Relaxed structures: BaGeO3

Films of BaGeO3 with (100) faces were cut to different thicknesses. Each has the bulk's composition, and bare surfaces. The in-plane lattice was held at the bulk's, and all atoms relaxed.

The (100) surface of BaGeO3 (P212121), 4.6 Å film, relaxed in r2SCAN:
20
Lattice="5.7345 0 0 0 12.8753 0 0 0 15.9426" pbc="T T F"
O 2.257 1.038 6.831
O 3.478 7.476 6.832
O 1.116 5.838 6.882
O 4.619 12.275 6.881
Ba 3.893 4.73 6.957
Ba 1.842 11.167 6.956
O 4.947 2.396 7.083
O 0.788 8.834 7.083
Ge 3.917 1.043 7.243
Ge 1.817 7.481 7.243
Ge 1.05 5.395 8.7
Ge 4.685 11.832 8.699
O 2.08 4.041 8.86
O 3.655 10.479 8.859
Ba 1.025 1.708 8.986
Ba 4.709 8.146 8.986
O 3.983 0.6 9.061
O 5.124 5.399 9.111
O 1.751 7.038 9.061
O 0.611 11.837 9.111

The (100) surface of BaGeO3 (P212121), 4.6 Å film, relaxed in PBEsol:
20
Lattice="5.7034 0 0 0 12.8519 0 0 0 15.9426" pbc="T T F"
O 2.21 1.016 6.838
O 3.494 7.442 6.833
O 1.12 5.814 6.87
O 4.584 12.24 6.875
Ba 3.843 4.72 6.992
Ba 1.861 11.147 6.996
O 4.903 2.41 7.077
O 0.801 8.837 7.073
Ge 3.881 1.04 7.242
Ge 1.822 7.466 7.237
Ge 1.029 5.386 8.7
Ge 4.674 11.812 8.705
O 2.051 4.015 8.866
Ba 4.712 8.131 8.946
O 3.653 10.441 8.87
Ba 0.991 1.706 8.951
O 3.971 0.612 9.073
O 5.061 5.41 9.104
O 1.732 7.037 9.068
O 0.642 11.836 9.109

The (100) surface of BaGeO3 (P212121), 4.6 Å film, relaxed in HSE06:
20
Lattice="5.7593 0 0 0 12.9467 0 0 0 15.9426" pbc="T T F"
O 2.255 1.013 6.854
O 1.141 5.876 6.884
O 3.505 7.486 6.854
O 4.618 12.349 6.884
Ba 3.879 4.744 6.993
Ba 1.88 11.217 6.993
O 4.916 2.407 7.077
O 0.844 8.88 7.077
Ge 3.916 1.036 7.248
Ge 1.844 7.509 7.248
Ge 1.036 5.437 8.695
Ge 4.723 11.911 8.695
Ba 0.999 1.73 8.95
O 2.036 4.067 8.866
Ba 4.76 8.203 8.95
O 3.723 10.54 8.866
O 4.021 0.597 9.059
O 5.134 5.46 9.089
O 1.738 7.071 9.059
O 0.625 11.934 9.089

The (100) surface of BaGeO3 (P212121), 6.8 Å film, relaxed in r2SCAN:
30
Lattice="5.7345 0 0 0 12.8753 0 0 0 18.2254" pbc="T T F"
O 4.823 2.317 6.82
O 0.912 8.754 6.82
Ba 4.197 4.805 6.933
Ba 1.538 11.242 6.933
O 2.135 0.976 7.071
O 3.599 7.414 7.071
Ge 3.838 0.999 7.229
O 1.271 5.759 7.166
Ge 1.896 7.437 7.229
O 4.463 12.197 7.166
O 4.137 0.82 9.113
Ba 0.908 2.146 9.113
O 2.656 4.289 9.113
O 5.491 4.64 9.113
Ge 1.317 5.394 9.112
O 1.597 7.258 9.112
Ba 4.826 8.584 9.112
O 3.079 10.727 9.113
O 0.244 11.078 9.113
Ge 4.417 11.831 9.113
Ge 3.838 0.999 10.996
Ge 1.896 7.437 10.996
O 1.271 5.759 11.059
O 4.463 12.197 11.059
O 2.135 0.976 11.154
O 3.599 7.414 11.154
Ba 4.197 4.805 11.292
Ba 1.538 11.242 11.293
O 4.823 2.317 11.405
O 0.912 8.754 11.405

The (100) surface of BaGeO3 (P212121), 6.8 Å film, relaxed in PBEsol:
30
Lattice="5.7034 0 0 0 12.8519 0 0 0 18.2254" pbc="T T F"
O 4.78 2.337 6.798
O 0.923 8.762 6.799
Ba 4.169 4.799 6.963
Ba 1.535 11.224 6.963
O 2.097 0.96 7.109
O 3.606 7.388 7.109
Ge 3.813 1.003 7.226
O 1.265 5.739 7.16
Ge 1.891 7.429 7.227
O 4.439 12.165 7.16
O 4.164 0.834 9.113
Ba 0.904 2.154 9.112
O 2.66 4.274 9.113
O 5.457 4.595 9.113
Ge 1.31 5.382 9.113
O 1.539 7.26 9.113
Ba 4.8 8.58 9.113
O 3.044 10.7 9.113
O 0.246 11.02 9.113
Ge 4.394 11.808 9.113
Ge 3.813 1.003 10.999
Ge 1.891 7.429 10.999
O 2.097 0.962 11.116
O 1.265 5.739 11.065
O 3.607 7.386 11.116
O 4.439 12.165 11.065
Ba 4.168 4.798 11.262
Ba 1.535 11.225 11.262
O 4.781 2.337 11.426
O 0.923 8.763 11.427

The (100) surface of BaGeO3 (P212121), 6.8 Å film, relaxed in HSE06:
30
Lattice="5.7593 0 0 0 12.9467 0 0 0 18.2254" pbc="T T F"
O 4.792 2.336 6.81
O 0.967 8.81 6.81
Ba 4.212 4.829 6.958
Ba 1.547 11.302 6.958
O 2.147 0.952 7.131
O 3.612 7.426 7.131
Ge 3.851 0.998 7.243
O 1.276 5.803 7.171
Ge 1.908 7.472 7.243
O 4.483 12.277 7.171
O 4.209 0.822 9.113
Ba 0.911 2.178 9.113
O 2.657 4.338 9.113
O 5.528 4.654 9.113
Ge 1.314 5.432 9.113
O 1.551 7.295 9.113
Ba 4.849 8.652 9.113
O 3.102 10.811 9.113
O 0.232 11.127 9.113
Ge 4.445 11.905 9.113
Ge 3.851 0.998 10.982
Ge 1.908 7.472 10.982
O 2.147 0.952 11.095
O 1.276 5.803 11.055
O 3.612 7.426 11.095
O 4.483 12.277 11.055
Ba 4.212 4.829 11.267
Ba 1.547 11.302 11.267
O 4.792 2.336 11.416
O 0.967 8.81 11.416

The (100) surface of BaGeO3 (P212121), 9.1 Å film, relaxed in r2SCAN:
40
Lattice="5.7345 0 0 0 12.8753 0 0 0 20.5083" pbc="T T F"
Ba 3.967 4.795 6.919
Ba 1.768 11.233 6.919
O 2.241 1.003 6.957
O 4.897 2.415 7.025
O 1.138 5.82 7.043
O 3.493 7.441 6.957
O 0.837 8.853 7.025
O 4.596 12.257 7.043
Ge 3.914 1.055 7.302
Ge 1.821 7.493 7.302
Ge 1.099 5.432 8.89
Ge 4.635 11.87 8.89
O 4.085 0.703 9.15
O 2.271 4.181 9.051
O 1.649 7.141 9.15
O 3.463 10.619 9.051
Ba 0.983 1.862 9.151
O 5.15 5.205 9.155
Ba 4.751 8.299 9.151
O 0.584 11.643 9.155
O 2.283 1.233 11.353
Ba 3.85 4.576 11.357
O 1.218 5.735 11.359
O 3.452 7.67 11.353
Ba 1.884 11.014 11.357
O 4.516 12.172 11.359
O 5.138 2.256 11.458
O 0.596 8.694 11.458
Ge 3.967 1.006 11.618
Ge 1.768 7.443 11.618
Ge 1.047 5.383 13.206
Ge 4.688 11.82 13.206
O 4.005 0.618 13.466
O 2.03 4.023 13.483
O 1.729 7.056 13.466
O 3.705 10.46 13.483
Ba 1.1 1.642 13.589
O 5.108 5.435 13.552
Ba 4.635 8.08 13.589
O 0.626 11.872 13.552

The (100) surface of BaGeO3 (P212121), 9.1 Å film, relaxed in PBEsol:
40
Lattice="5.7034 0 0 0 12.8519 0 0 0 20.5083" pbc="T T F"
O 2.213 0.983 7.001
Ba 3.915 4.786 7.012
O 3.491 7.409 7.001
Ba 1.788 11.211 7.012
O 4.863 2.427 7.072
O 1.124 5.803 7.135
O 0.84 8.853 7.073
O 4.58 12.229 7.135
Ge 3.892 1.048 7.347
Ge 1.811 7.474 7.347
Ge 1.081 5.423 9.015
Ge 4.622 11.848 9.015
Ba 0.969 1.874 9.132
O 2.26 4.152 9.096
Ba 4.735 8.3 9.132
O 3.444 10.578 9.096
O 4.065 0.731 9.231
O 5.078 5.206 9.204
O 1.639 7.157 9.232
O 0.625 11.632 9.204
O 2.227 1.22 11.304
O 1.213 5.695 11.277
O 3.477 7.646 11.304
O 4.49 12.121 11.277
O 5.111 2.274 11.413
Ba 3.821 4.552 11.376
O 0.592 8.7 11.413
Ba 1.883 10.978 11.376
Ge 3.933 1.003 11.493
Ge 1.771 7.429 11.493
Ge 1.04 5.378 13.161
Ge 4.663 11.804 13.161
O 3.975 0.623 13.373
O 2.011 3.999 13.436
O 1.728 7.049 13.373
O 3.692 10.425 13.436
Ba 1.064 1.64 13.496
O 5.064 5.443 13.507
Ba 4.64 8.066 13.496
O 0.639 11.868 13.508
